Relaxed structures: Si3Ge3N8

One point defect at a time was put into Si3Ge3N8: N vacancy (site 2 of 8); Ge vacancy (site 2 of 3). The perfect cell has 28 atoms. Its lattice was held, and the atoms relaxed.

Si3Ge3N8 (Pm), relaxed in r2SCAN (VASP):
{"group": "Pm", "cell": {"a": 7.805, "b": 2.99, "c": 7.829, "beta": 119.69}, "sites": [["Ge", "1a", 0.4093, 0, 0.1786], ["Ge", "1b", 0.168, 0.5, 0.7637], ["Ge", "1b", 0.5976, 0.5, 0.8273], ["N", "1a", 0.0178, 0, 0.6988], ["N", "1a", 0.2917, 0, 0.3338], ["N", "1a", 0.678, 0, 0.3391], ["N", "1a", 0.6824, 0, 0.9824], ["N", "1b", 0.3297, 0.5, 0.6574], ["N", "1b", 0.3351, 0.5, 0.0289], ["N", "1b", 0.6975, 0.5, 0.6563], ["N", "1b", 0.97, 0.5, 0.303], ["Si", "1a", 0.7652, 0, 0.589], ["Si", "1a", 0.8311, 0, 0.2372], ["Si", "1b", 0.2268, 0.5, 0.4044]]}

A neutral N vacancy (site 2 of 8) in Si3Ge3N8 (Pm), 28-atom cell, spin-polarized, relaxed in r2SCAN (VASP):
27
Lattice="0 0 -5.9807 3.8903 -6.7664 0 -7.8294 -0.0282 0" pbc="T T T"
Si 1.483 -5.704 -5.233
Si -1.543 -5.066 -5.233
N -4.944 -4.699 -5.233
Ge 0.019 -2.974 -5.233
N -1.529 -1.885 -5.233
N -5.349 -0.051 -5.233
N 1.027 -2.337 -3.791
Ge -5.399 -1.164 -3.764
N 1.442 -6.572 -3.704
N -2.364 -4.683 -3.73
Ge -4.119 -4.045 -3.737
N -3.905 -2.224 -3.735
Si -2.311 -1.54 -3.733
Si 1.424 -5.617 -2.243
Si -1.618 -5.207 -2.243
N -4.984 -4.647 -2.243
N 0.005 -4.615 -2.243
Ge 0.177 -2.765 -2.243
N -1.51 -2.01 -2.243
N -5.505 -0.162 -2.243
N 1.442 -6.572 -0.781
N -2.364 -4.683 -0.755
N -3.905 -2.224 -0.75
Si -2.311 -1.54 -0.753
Ge -4.119 -4.045 -0.748
N 1.027 -2.337 -0.694
Ge -5.399 -1.164 -0.722

A neutral N vacancy (site 2 of 8) in Si3Ge3N8 (Pm), 28-atom cell, spin-polarized, relaxed in PBEsol (VASP):
27
Lattice="0 0 -5.9872 3.8979 -6.7715 0 -7.8443 -0.028 0" pbc="T T T"
Si 1.405 -5.714 -5.239
Si -1.471 -5.08 -5.239
N -5.018 -4.702 -5.239
Ge 0.039 -2.914 -5.239
N -1.525 -1.865 -5.239
N -5.365 -0.072 -5.239
N -2.35 -4.677 -3.751
Ge -4.129 -4.073 -3.752
N 1.04 -2.317 -3.786
Ge -5.39 -1.163 -3.763
N 1.402 -6.584 -3.708
N -3.913 -2.25 -3.739
Si -2.323 -1.553 -3.735
Si 1.417 -5.625 -2.245
Si -1.616 -5.198 -2.245
N -4.975 -4.687 -2.245
N 0.012 -4.598 -2.245
Ge 0.185 -2.752 -2.245
N -1.506 -2.004 -2.245
N -5.49 -0.154 -2.245
N 1.402 -6.584 -0.783
N -3.913 -2.25 -0.751
Si -2.323 -1.553 -0.756
N -2.35 -4.677 -0.74
Ge -4.129 -4.073 -0.738
N 1.04 -2.317 -0.704
Ge -5.39 -1.163 -0.727
